Relaxed structures: RuB2

In RuB2, one Ru atom in 8 was replaced by Al, Ga or Nb. All runs used one cell of 24 atoms, in which the atoms and the lattice relaxed.

RuB2 (Pmmn), relaxed in r2SCAN+SOC (our DFT code):
{"group": "Pmmn", "origin": 2, "cell": {"a": 2.868, "b": 4.644, "c": 4.037}, "sites": [["B", "4e", 0.25, 0.054, 0.3625], ["Ru", "2a", 0.25, 0.25, 0.8467]]}

Al substituting for Ru in RuB2 (Pmmn), 1 in 8, relaxed in r2SCAN (our DFT code):
{"group": "Fmm2", "cell": {"a": 9.286, "b": 11.42, "c": 8.09}, "sites": [["Al", "4a", 0, 0, 0.9337], ["B", "8d", 0.0935, 0, 0.6904], ["B", "8d", 0.0978, 0, 0.1861], ["B", "16e", 0.0978, 0.2493, 0.6951], ["B", "16e", 0.1524, 0.1237, 0.557], ["B", "16e", 0.1549, 0.1227, 0.0606], ["Ru", "4a", 0, 0, 0.4455], ["Ru", "8c", 0, 0.2489, 0.9542], ["Ru", "16e", 0.2482, 0.1245, 0.8021]]}

Al substituting for Ru in RuB2 (Pmmn), 1 in 8, relaxed in PBEsol (our DFT code):
{"group": "Fmm2", "cell": {"a": 9.251, "b": 11.351, "c": 8.064}, "sites": [["Al", "4a", 0, 0, 0.9326], ["B", "8d", 0.094, 0, 0.6897], ["B", "8d", 0.098, 0, 0.1867], ["B", "16e", 0.0978, 0.2493, 0.6952], ["B", "16e", 0.1523, 0.1238, 0.5569], ["B", "16e", 0.1546, 0.1229, 0.0607], ["Ru", "4a", 0, 0, 0.4444], ["Ru", "8c", 0, 0.249, 0.9534], ["Ru", "16e", 0.2484, 0.1245, 0.8031]]}

Al substituting for Ru in RuB2 (Pmmn), 1 in 8, relaxed in r2SCAN+SOC (our DFT code):
{"group": "Fmm2", "cell": {"a": 9.287, "b": 11.42, "c": 8.089}, "sites": [["Al", "4a", 0, 0, 0.9337], ["B", "8d", 0.0935, 0, 0.6903], ["B", "8d", 0.0978, 0, 0.186], ["B", "16e", 0.0977, 0.2493, 0.6951], ["B", "16e", 0.1524, 0.1237, 0.557], ["B", "16e", 0.1549, 0.1227, 0.0606], ["Ru", "4a", 0, 0, 0.4455], ["Ru", "8c", 0, 0.249, 0.9542], ["Ru", "16e", 0.2482, 0.1244, 0.8021]]}

Al substituting for Ru in RuB2 (Pmmn), 1 in 8, relaxed in r2SCAN-L (VASP):
{"group": "Fmm2", "cell": {"a": 9.311, "b": 11.45, "c": 8.113}, "sites": [["Al", "4a", 0, 0, 0.9341], ["B", "8d", 0.0932, 0, 0.6906], ["B", "8d", 0.0972, 0, 0.1849], ["B", "16e", 0.0974, 0.2493, 0.6944], ["B", "16e", 0.1529, 0.1237, 0.5577], ["B", "16e", 0.155, 0.1226, 0.0609], ["Ru", "4a", 0, 0, 0.4452], ["Ru", "8c", 0, 0.2491, 0.9532], ["Ru", "16e", 0.2482, 0.1246, 0.8028]]}

Al substituting for Ru in RuB2 (Pmmn), 1 in 8, relaxed in HSE06 (our DFT code):
{"group": "Fmm2", "cell": {"a": 9.25, "b": 11.307, "c": 8.074}, "sites": [["Al", "4a", 0, 0, 0.9326], ["B", "8d", 0.0934, 0, 0.6904], ["B", "8d", 0.0979, 0, 0.1882], ["B", "16e", 0.0979, 0.2492, 0.6961], ["B", "16e", 0.1524, 0.1235, 0.5562], ["B", "16e", 0.1554, 0.1221, 0.0601], ["Ru", "4a", 0, 0, 0.4458], ["Ru", "8c", 0, 0.2486, 0.9545], ["Ru", "16e", 0.2482, 0.1243, 0.8015]]}

Ga substituting for Ru in RuB2 (Pmmn), 1 in 8, relaxed in r2SCAN (our DFT code):
{"group": "Fmm2", "cell": {"a": 9.335, "b": 11.426, "c": 8.1}, "sites": [["B", "8d", 0.0949, 0, 0.6895], ["B", "8d", 0.0982, 0, 0.1893], ["B", "16e", 0.0971, 0.2492, 0.6955], ["B", "16e", 0.153, 0.1242, 0.5572], ["B", "16e", 0.1558, 0.1236, 0.0599], ["Ga", "4a", 0, 0, 0.9321], ["Ru", "4a", 0, 0, 0.4474], ["Ru", "8c", 0, 0.249, 0.9549], ["Ru", "16e", 0.25, 0.1249, 0.3007]]}

Ga substituting for Ru in RuB2 (Pmmn), 1 in 8, relaxed in PBEsol (our DFT code):
{"group": "Fmm2", "cell": {"a": 9.299, "b": 11.355, "c": 8.071}, "sites": [["B", "8d", 0.0954, 0, 0.6889], ["B", "8d", 0.0984, 0, 0.1898], ["B", "16e", 0.0973, 0.2493, 0.6956], ["B", "16e", 0.1528, 0.1244, 0.5571], ["B", "16e", 0.1553, 0.1236, 0.06], ["Ga", "4a", 0, 0, 0.9306], ["Ru", "4a", 0, 0, 0.4461], ["Ru", "8c", 0, 0.249, 0.954], ["Ru", "16e", 0.25, 0.1249, 0.3018]]}

Ga substituting for Ru in RuB2 (Pmmn), 1 in 8, relaxed in r2SCAN+SOC (our DFT code):
{"group": "Fmm2", "cell": {"a": 9.336, "b": 11.426, "c": 8.099}, "sites": [["B", "8d", 0.0949, 0, 0.6895], ["B", "8d", 0.0981, 0, 0.1892], ["B", "16e", 0.0971, 0.2492, 0.6955], ["B", "16e", 0.153, 0.1242, 0.5572], ["B", "16e", 0.1558, 0.1237, 0.0599], ["Ga", "4a", 0, 0, 0.932], ["Ru", "4a", 0, 0, 0.4473], ["Ru", "8c", 0, 0.2491, 0.9549], ["Ru", "16e", 0.2499, 0.1249, 0.3007]]}

Ga substituting for Ru in RuB2 (Pmmn), 1 in 8, relaxed in r2SCAN-L (VASP):
{"group": "Fmm2", "cell": {"a": 9.361, "b": 11.458, "c": 8.127}, "sites": [["B", "8d", 0.0947, 0, 0.689], ["B", "8d", 0.0976, 0, 0.1883], ["B", "16e", 0.0967, 0.2492, 0.6949], ["B", "16e", 0.1534, 0.1242, 0.5578], ["B", "16e", 0.156, 0.1236, 0.0604], ["Ga", "4a", 0, 0, 0.9321], ["Ru", "4a", 0, 0, 0.4468], ["Ru", "8c", 0, 0.2491, 0.9541], ["Ru", "16e", 0.2499, 0.1249, 0.3014]]}

Ga substituting for Ru in RuB2 (Pmmn), 1 in 8, relaxed in HSE06 (our DFT code):
{"group": "Fmm2", "cell": {"a": 9.306, "b": 11.289, "c": 8.096}, "sites": [["B", "8d", 0.0946, 0, 0.6894], ["B", "8d", 0.0982, 0, 0.1918], ["B", "16e", 0.0969, 0.2492, 0.6966], ["B", "16e", 0.1532, 0.1241, 0.5563], ["B", "16e", 0.1566, 0.1229, 0.0593], ["Ga", "4a", 0, 0, 0.9309], ["Ru", "4a", 0, 0, 0.4478], ["Ru", "8c", 0, 0.2487, 0.9557], ["Ru", "16e", 0.2498, 0.1247, 0.2998]]}

Nb substituting for Ru in RuB2 (Pmmn), 1 in 8, relaxed in r2SCAN (our DFT code):
{"group": "Fmm2", "cell": {"a": 9.26, "b": 11.571, "c": 8.152}, "sites": [["B", "8d", 0.097, 0, 0.6823], ["B", "8d", 0.1006, 0, 0.1866], ["B", "16e", 0.0987, 0.2487, 0.695], ["B", "16e", 0.1518, 0.1246, 0.5555], ["B", "16e", 0.1531, 0.1254, 0.0643], ["Nb", "4a", 0, 0, 0.9384], ["Ru", "4a", 0, 0, 0.4434], ["Ru", "8c", 0, 0.2476, 0.454], ["Ru", "16e", 0.246, 0.1257, 0.8035]]}

Nb substituting for Ru in RuB2 (Pmmn), 1 in 8, relaxed in PBEsol (our DFT code):
{"group": "Fmm2", "cell": {"a": 9.219, "b": 11.498, "c": 8.122}, "sites": [["B", "8d", 0.0974, 0, 0.6823], ["B", "8d", 0.1007, 0, 0.1869], ["B", "16e", 0.0987, 0.2486, 0.6951], ["B", "16e", 0.1516, 0.1246, 0.5554], ["B", "16e", 0.1529, 0.1256, 0.0641], ["Nb", "4a", 0, 0, 0.9375], ["Ru", "4a", 0, 0, 0.4424], ["Ru", "8c", 0, 0.2477, 0.4529], ["Ru", "16e", 0.2463, 0.1255, 0.8044]]}

Nb substituting for Ru in RuB2 (Pmmn), 1 in 8, relaxed in r2SCAN+SOC (our DFT code):
{"group": "Fmm2", "cell": {"a": 9.26, "b": 11.572, "c": 8.151}, "sites": [["B", "8d", 0.097, 0, 0.6823], ["B", "8d", 0.1006, 0, 0.1866], ["B", "16e", 0.0987, 0.2487, 0.6949], ["B", "16e", 0.1518, 0.1246, 0.5555], ["B", "16e", 0.1531, 0.1254, 0.0642], ["Nb", "4a", 0, 0, 0.9384], ["Ru", "4a", 0, 0, 0.4434], ["Ru", "8c", 0, 0.2476, 0.4539], ["Ru", "16e", 0.246, 0.1257, 0.8035]]}

Nb substituting for Ru in RuB2 (Pmmn), 1 in 8, relaxed in r2SCAN-L (VASP):
{"group": "Fmm2", "cell": {"a": 9.291, "b": 11.59, "c": 8.181}, "sites": [["B", "8d", 0.0965, 0, 0.6821], ["B", "8d", 0.1001, 0, 0.1861], ["B", "16e", 0.0981, 0.2488, 0.6944], ["B", "16e", 0.1523, 0.1246, 0.5561], ["B", "16e", 0.1535, 0.1251, 0.0646], ["Nb", "4a", 0, 0, 0.9383], ["Ru", "4a", 0, 0, 0.4428], ["Ru", "8c", 0, 0.2477, 0.4532], ["Ru", "16e", 0.246, 0.1257, 0.804]]}

Nb substituting for Ru in RuB2 (Pmmn), 1 in 8, relaxed in HSE06 (our DFT code):
{"group": "Fmm2", "cell": {"a": 9.198, "b": 11.505, "c": 8.119}, "sites": [["B", "8d", 0.0973, 0, 0.6832], ["B", "8d", 0.1014, 0, 0.1867], ["B", "16e", 0.0997, 0.2488, 0.6954], ["B", "16e", 0.1513, 0.1244, 0.5548], ["B", "16e", 0.1528, 0.1254, 0.0639], ["Nb", "4a", 0, 0, 0.9389], ["Ru", "4a", 0, 0, 0.4433], ["Ru", "8c", 0, 0.2474, 0.4533], ["Ru", "16e", 0.2456, 0.1261, 0.8038]]}
